Relaxed structures: Sr3GeO5

In Sr3GeO5, one Ge atom in 4 was replaced by Al or Bi. All runs used one cell of 36 atoms, in which the atoms and the lattice relaxed.

Sr3GeO5 (P-43m), relaxed in r2SCAN:
{"group": "P-43m", "cell": {"a": 5.303}, "sites": [["Ge", "1a", 0, 0, 0], ["O", "1b", 0.5, 0.5, 0.5], ["O", "4e", 0.1909, 0.1909, 0.1909], ["Sr", "3c", 0, 0.5, 0.5]]}

Al substituting for Ge in Sr3GeO5 (P-43m), 1 in 4, spin-polarized, relaxed in r2SCAN:
{"group": "I-43m", "cell": {"a": 10.58}, "sites": [["Al", "2a", 0, 0, 0], ["Ge", "6b", 0, 0, 0.5], ["O", "8c", 0.0966, 0.0966, 0.0966], ["O", "8c", 0.2488, 0.2488, 0.7512], ["O", "24g", 0.0956, 0.4041, 0.4041], ["Sr", "24g", 0.0016, 0.2475, 0.2475]]}

Al substituting for Ge in Sr3GeO5 (P-43m), 1 in 4, spin-polarized, relaxed in PBEsol:
{"group": "I-43m", "cell": {"a": 10.522}, "sites": [["Al", "2a", 0, 0, 0], ["Ge", "6b", 0, 0, 0.5], ["O", "8c", 0.0974, 0.0974, 0.0974], ["O", "8c", 0.2481, 0.2481, 0.7519], ["O", "24g", 0.0966, 0.4031, 0.4031], ["Sr", "24g", 0.0016, 0.2474, 0.2474]]}

Bi substituting for Ge in Sr3GeO5 (P-43m), 1 in 4, spin-polarized, relaxed in r2SCAN:
{"group": "I-43m", "cell": {"a": 10.742}, "sites": [["Bi", "2a", 0, 0, 0], ["Ge", "6b", 0, 0, 0.5], ["O", "8c", 0.112, 0.112, 0.112], ["O", "8c", 0.2405, 0.2405, 0.7595], ["O", "24g", 0.094, 0.4053, 0.4053], ["Sr", "24g", 0.0032, 0.254, 0.746]]}

Bi substituting for Ge in Sr3GeO5 (P-43m), 1 in 4, spin-polarized, relaxed in PBEsol:
{"group": "I-43m", "cell": {"a": 10.683}, "sites": [["Bi", "2a", 0, 0, 0], ["Ge", "6b", 0, 0, 0.5], ["O", "8c", 0.1131, 0.1131, 0.1131], ["O", "8c", 0.2405, 0.2405, 0.7595], ["O", "24g", 0.0949, 0.4043, 0.4043], ["Sr", "24g", 0.0034, 0.2539, 0.7461]]}
